Relaxed structures: ZnTe

In ZnTe, a fraction x of the Te atoms was replaced by S. Every composition used one cell of 8 atoms with 4 of these sites, and the atoms and the lattice relaxed.

Zn2TeS (P-4m2), relaxed in LDA (ABINIT):
{"group": "P-4m2", "cell": {"a": 4.002, "c": 5.628}, "sites": [["S", "1b", 0.5, 0.5, 0], ["Te", "1d", 0, 0, 0.5], ["Zn", "2g", 0, 0.5, 0.7822]]}
